Computed properties of LuSbO4 (I41/amd)

This crystal was derived from LuVO4 (I41/amd) by replacing V by Sb.

How was it computed?
We optimised the atoms and lattice with plane-wave HSE06 in VASP, keeping the symmetry. For comparison we relaxed it with r2SCAN (VASP), the machine-learned potential PET-MAD-S 1.6+D3(BJ) and MS-PBEl (VASP).

Computing times, on virtual CPUs of a shared Intel Xeon server
Method | k-points | One run
HSE06 (VASP) | 2×2×2 | 6.1 min on 4 CPUs
r2SCAN (VASP) | 5×5×5 | 6.6 min on 1 CPU
MS-PBEl (VASP) | 5×5×5 | 3 min on 2 CPUs
DD-PBE0 (VASP) | 3×3×3 | 2.7 min on 16 CPUs
HSE06+BSE (VASP) | 5×5×5 | 22 min on 16 CPUs
PET-MAD-S 1.6+D3(BJ) | n/a | under 1 s on 1 CPU
One run is the wall time to compute the 12-atom cell from scratch, at fixed geometry with those k-points, plus any analysis of its bands, orbitals and charges, which differs between methods. One run of DD-PBE0 (VASP) leaves out the run for its permittivity. Semilocal runs correct the energies, forces and stresses of HSE06 (VASP) for a coarse k-mesh, and a single run's time leaves them out. The time of a method with +BSE in its name includes its semilocal bands and screening, but not the run whose gap it borrows.

Spin-orbit coupling is left out of the properties listed below, though the crystal holds Sb. MS-PBEl is a meta-GGA “made simple”, meant for molecules on metals. MS-PBEl typically makes a semiconductor's gap 0.7 eV too narrow. The HSE06 k-mesh is coarse, which can put its gap about 0.1 eV off.

Where are the atoms?
{"space_group": "I41/amd (No. 141, origin choice 1)", "abc_angstrom": [7.152, 7.152, 6.703], "angles": [90, 90, 90], "sites": [["O", "16h", 0.3109, 0, 0.0572], ["Sb", "4b", 0, 0, 0.5], ["Lu", "4a", 0, 0, 0]]}

Lu has 8 O at 2.26 to 2.46 Å; Sb has 4 O at 1.87 Å.

What does the calculation predict?
Property | HSE06 | r2SCAN | PET-MAD-S 1.6+D3(BJ) | MS-PBEl
Band gap (eV) | 4.15 | 2.83 | n/a | 2.51
Formation energy (eV/atom) | −2.287 | −2.449 | n/a | −2.144
Volume per atom (Å³) | 14.29 | 14.19 | 13.97 | 14.51
Bulk modulus (GPa) | 132 | 143 | 140 | n/a
Harmonic-mean electron mass (m_e) | n/a | 0.369 | n/a | 0.341
Shear modulus (GPa) | 53 | 51 | 53 | n/a
Debye temperature from elasticity (K) | 379 | 372 | 379 | n/a
Highest TO phonon at Γ (cm⁻¹) | n/a | n/a | 845 | n/a

In HSE06 the valence edge is mainly O p. In GPAW, PBEsol gives a band gap of 2.25 eV (while in VASP it gives 2.06 eV).

What is known of its stability?
At 0 K, PBEsol in the program VASP finds no imaginary vibration at the zone centre.